Relaxed structures: Cu2CdSnSe4

In Cu2CdSnSe4, a fraction x of the Se atoms was replaced by S. Every composition used one cell of 8 atoms with 4 of these sites, and the atoms and the lattice relaxed.

Cu2CdSnSe4 (I-42m), relaxed in r2SCAN+D3(BJ)+SOC (our DFT code):
{"group": "I-42m", "cell": {"a": 5.818, "c": 11.402}, "sites": [["Cd", "2a", 0, 0, 0], ["Cu", "4d", 0, 0.5, 0.25], ["Se", "8i", 0.2445, 0.2445, 0.6407], ["Sn", "2b", 0, 0, 0.5]]}

Cu2CdSnSe4 (I-42m), relaxed in r2SCAN50 (VASP):
{"group": "I-42m", "cell": {"a": 5.842, "c": 11.43}, "sites": [["Cd", "2a", 0, 0, 0], ["Cu", "4d", 0, 0.5, 0.25], ["Se", "8i", 0.2403, 0.2403, 0.6346], ["Sn", "2b", 0, 0, 0.5]]}

Cu2CdSnSe4 (I-42m), relaxed in BLYP (SIESTA):
{"group": "I-42m", "cell": {"a": 6.09, "c": 11.928}, "sites": [["Cd", "2a", 0, 0, 0], ["Cu", "4d", 0, 0.5, 0.25], ["Se", "8i", 0.2466, 0.2466, 0.6401], ["Sn", "2b", 0, 0, 0.5]]}

Cu2CdSnSe3S (Cm), relaxed in r2SCAN+D3(BJ)+SOC (our DFT code):
{"group": "Cm", "cell": {"a": 8.122, "b": 8.136, "c": 6.923, "beta": 125.6}, "sites": [["Cd", "2a", 0.4899, 0.5, 0.9891], ["Cu", "4b", 0.0044, 0.2643, 0.5106], ["S", "2a", 0.1042, 0.5, 0.7234], ["Se", "2a", 0.1144, 0, 0.7116], ["Se", "4b", 0.1401, 0.2544, 0.2796], ["Sn", "2a", 0.0024, 0.5, 0.9955]]}

Cu2CdSnSe2S2 (Fmm2), relaxed in LDA (GPAW):
{"group": "Fmm2", "cell": {"a": 7.906, "b": 7.911, "c": 11.037}, "sites": [["Cd", "4a", 0, 0, 0.0109], ["Cu", "8b", 0.25, 0.25, 0.2397], ["S", "8d", 0.2422, 0, 0.6429], ["Se", "8c", 0, 0.2493, 0.3597], ["Sn", "4a", 0, 0, 0.5045]]}

Cu2CdSnSe2S2 (Fmm2), relaxed in r2SCAN+D3(BJ)+SOC (our DFT code):
{"group": "Fmm2", "cell": {"a": 8.022, "b": 8.033, "c": 11.129}, "sites": [["Cd", "4a", 0, 0, 0.0113], ["Cu", "8b", 0.25, 0.25, 0.2392], ["S", "8d", 0.2395, 0, 0.6417], ["Se", "8c", 0, 0.247, 0.3613], ["Sn", "4a", 0, 0, 0.5044]]}

Cu2CdSnSe2S2 (Fmm2), relaxed in r2SCAN50 (VASP):
{"group": "Fmm2", "cell": {"a": 8.045, "b": 8.113, "c": 11.154}, "sites": [["Cd", "4a", 0, 0, 0.0095], ["Cu", "8b", 0.25, 0.25, 0.2406], ["S", "8d", 0.2357, 0, 0.6354], ["Se", "8c", 0, 0.2428, 0.3672], ["Sn", "4a", 0, 0, 0.504]]}

Cu2CdSnSe2S2 (Fmm2), relaxed in BLYP (SIESTA):
{"group": "Fmm2", "cell": {"a": 8.375, "b": 8.384, "c": 11.657}, "sites": [["Cd", "4a", 0, 0, 0.9904], ["Cu", "8b", 0.25, 0.25, 0.2607], ["S", "8c", 0, 0.2425, 0.3586], ["Se", "8d", 0.2482, 0, 0.638], ["Sn", "4a", 0, 0, 0.4949]]}

Cu2CdSnSeS3 (Cm), relaxed in r2SCAN+D3(BJ)+SOC (our DFT code):
{"group": "Cm", "cell": {"a": 7.939, "b": 7.94, "c": 6.75, "beta": 125.67}, "sites": [["Cd", "2a", 0.4992, 0.5, 0.9885], ["Cu", "4b", 0.0063, 0.2646, 0.5109], ["S", "2a", 0.3918, 0, 0.2733], ["S", "4b", 0.3583, 0.2406, 0.7182], ["Se", "2a", 0.3863, 0.5, 0.2846], ["Sn", "2a", 0.4935, 0, 0.9955]]}

Cu2CdSnS4 (I-42m), relaxed in r2SCAN+D3(BJ)+SOC (our DFT code):
{"group": "I-42m", "cell": {"a": 5.552, "c": 10.815}, "sites": [["Cd", "2a", 0, 0, 0], ["Cu", "4d", 0, 0.5, 0.25], ["S", "8i", 0.2419, 0.2419, 0.64], ["Sn", "2b", 0, 0, 0.5]]}

Cu2CdSnS4 (I-42m), relaxed in BLYP (SIESTA):
{"group": "I-42m", "cell": {"a": 5.784, "c": 11.327}, "sites": [["Cd", "2a", 0, 0, 0], ["Cu", "4d", 0, 0.5, 0.25], ["S", "8i", 0.2441, 0.2441, 0.6396], ["Sn", "2b", 0, 0, 0.5]]}
